Relaxed structures: Bi2Te2Se

Sheets with different numbers of (0001) layers were taken from layered Bi2Te2Se, stacked as in the bulk. Indices refer to the conventional cell of the ordered crystal (R-3m). Each sheet stands free in vacuum, and its atoms and in-plane lattice relaxed.

Bi2Te2Se (R-3m), relaxed in vdW-DF2 (SIESTA):
{"group": "R-3m", "cell": {"a": 4.541, "c": 32.089}, "sites": [["Bi", "6c", 0, 0, 0.394], ["Se", "3a", 0, 0, 0], ["Te", "6c", 0, 0, 0.2166]]}

A sheet of Bi2Te2Se (R-3m), 1 layer, relaxed in vdW-DF2 (SIESTA):
5
Lattice="4.5102 0 0 -2.2551 3.9059 0 0 0 20.2158" pbc="T T F"
Te 0 2.604 6.339
Bi 2.255 1.302 8.149
Se 0 0 10.108
Bi 0 2.604 12.067
Te 2.255 1.302 13.877

A sheet of Bi2Te2Se (R-3m), 2 layers, relaxed in vdW-DF2 (SIESTA):
10
Lattice="4.5296 0 0 -2.2648 3.9228 0 0 0 30.1301" pbc="T T F"
Te 0 2.615 5.955
Bi 2.265 1.308 7.756
Se 0 0 9.709
Bi 0 2.615 11.657
Te 2.265 1.308 13.464
Te 0 0 16.666
Bi 0 2.615 18.473
Se 2.265 1.308 20.421
Bi 0 0 22.374
Te 0 2.615 24.175

A sheet of Bi2Te2Se (R-3m), 3 layers, relaxed in vdW-DF2 (SIESTA):
15
Lattice="4.5306 0 0 -2.2653 3.9236 0 0 0 40.0445" pbc="T T F"
Te 0 2.616 5.537
Bi 2.265 1.308 7.338
Se 0 0 9.292
Bi 0 2.616 11.24
Te 2.265 1.308 13.049
Te 0 0 16.264
Bi 0 2.616 18.071
Se 2.265 1.308 20.022
Bi 0 0 21.973
Te 0 2.616 23.781
Te 2.265 1.308 26.995
Bi 0 0 28.804
Se 0 2.616 30.753
Bi 2.265 1.308 32.706
Te 0 0 34.507
